Crystal record: GaAlNAs (P2221)

The starting structure is that of AlAs (F-43m), with 1/2 of the As replaced by N and 1/2 of the Al replaced by Ga in one ordered arrangement.

Method
The DFT code relaxed the cell in PBE, with the DFT code's soft PAW datasets, plane waves to 420 eV, Gaussian smearing of 0.1 eV. A copy was also relaxed with the machine-learned potential PET-OMAD-S and r2SCAN.

Computing times, on virtual CPUs of a shared Intel Xeon (Granite Rapids) server
Method | k-points | Work | Runs | Total CPU time
PBE | 8×8×8 | 3 cells of 8 atoms, relaxed, some with phonons and elastic constants | 169 | 5.9 h
r2SCAN | 8×8×8 | 3 cells of 8 atoms, relaxed, some with phonons and elastic constants | 90 | 9.1 h
PET-OMAD-S | n/a | 3 cells of 8 atoms, relaxed, some with phonons and elastic constants | 167 | 2.7 min
This crystal was computed as one of a series. A total includes any relaxation, mostly from another method's geometry, and further runs for band edges, spin states, other properties or references, whose cells and meshes can differ.

The hardness isn't simulated, but is estimated as 0.151 times the shear modulus, by Teter's empirical rule. In tests on known covalent crystals, that was typically within 20% of the measured hardness, and at times 50% off. It leaves out the hardening of real samples by alloying, dopants and other defects.

Structure
Orthorhombic, P2221 (No. 17), with a = 5.063 Å, b = 5.127 Å, c = 5.101 Å
N 2b (0.736, 1/2, 0)
Al 2d (1/2, 0.679, 1/4)
Ga 2c (0, 0.296, 1/4)
As 2a (0.264, 0, 0)

Stability
At 0 K, PBE finds no imaginary vibration at the zone centre.

Properties
Formation energy (eV/atom): PBE gives −0.320, PET-OMAD-S gives −0.393
Volume per atom (Å³): PBE gives 16.55, PET-OMAD-S gives 16.07, r2SCAN gives 16.05
Bulk modulus (GPa): PBE gives 98, PET-OMAD-S gives 105, r2SCAN gives 112
Vickers hardness estimate (GPa): PBE gives 7.1, PET-OMAD-S gives 7.9, r2SCAN gives 9.2
Shear modulus (GPa): PBE gives 47, PET-OMAD-S gives 52, r2SCAN gives 61
Debye temperature from elasticity (K): PBE gives 415, PET-OMAD-S gives 433, r2SCAN gives 467

It has no band gap in PBE.